Lu2BiTe (R-3m)

Lu2BiTe was built from Y2BiTe (R-3m) by replacing Y by Lu.

Our DFT code relaxed the cell in PBEsol, with our DFT code's soft PAW datasets, plane waves to 420 eV, Gaussian smearing of 0.1 eV. A copy was also relaxed with the hybrid HSE06 (our DFT code), the machine-learned potential SevenNet-l3i5 and r2SCAN (VASP).

Computing times, on virtual CPUs of a shared AMD EPYC server
Method | k-points | One run
PBEsol (our DFT code) | 9×9×9 | 43 s on 1 CPU
r2SCAN (VASP) | 9×9×9 | not given
MS-PBEl (VASP) | 9×9×9 | not given
HSE06 (our DFT code) | 7×7×7 | 97 s on 6 CPUs
SevenNet-l3i5 | n/a | under 1 s on 1 CPU
One run is the wall time to compute the 4-atom cell from scratch, at fixed geometry with those k-points, plus any analysis of its bands, orbitals and charges, which differs between methods.

The Fermi velocity is from interpolated bands, which at times puts it 10 to 20% too low. HSE06 tends to make a metal's bands too wide and its moments too large, so a GGA is often nearer to measurement. The density of states is a broadened average over interpolated bands, and can be 20% or more from the value at the Fermi level itself.

The crystal is trigonal, R-3m (No. 166, hexagonal axes), with a = 4.285 Å, c = 20.851 Å. Its sites are Lu 6c (0, 0, 0.2498); Te 3b (0, 0, 1/2); Bi 3a (0, 0, 0).

Property | Method and value
Formation energy (eV/atom) | PBEsol gives −0.955, HSE06 gives −1.128, SevenNet-l3i5 gives −0.936, r2SCAN gives −1.116
Volume per atom (Å³) | PBEsol gives 27.63, HSE06 gives 28.72, SevenNet-l3i5 gives 29.38, r2SCAN gives 28.68
Bulk modulus (GPa) | PBEsol gives 66, SevenNet-l3i5 gives 47
Density of states at E_F (states/eV per atom) | PBEsol gives 0.40, HSE06 gives 0.36, r2SCAN gives 0.39
Shear modulus (GPa) | PBEsol gives 35, SevenNet-l3i5 gives 20
Debye temperature from elasticity (K) | PBEsol gives 202, SevenNet-l3i5 gives 154
Highest phonon at Γ (cm⁻¹) | PBEsol gives 142, SevenNet-l3i5 gives 98, r2SCAN gives 136
Mean Fermi velocity (10⁵ m/s) | PBEsol gives 6.5, HSE06 gives 7.0, r2SCAN gives 6.7

It has no band gap in PBEsol, and the states at the Fermi level are mainly Lu d. It has none in HSE06 either.

At 0 K, PBEsol finds no imaginary vibration at the zone centre, though SevenNet-l3i5 finds it unstable, with imaginary vibration in a supercell of 16 atoms (down to 47i cm⁻¹).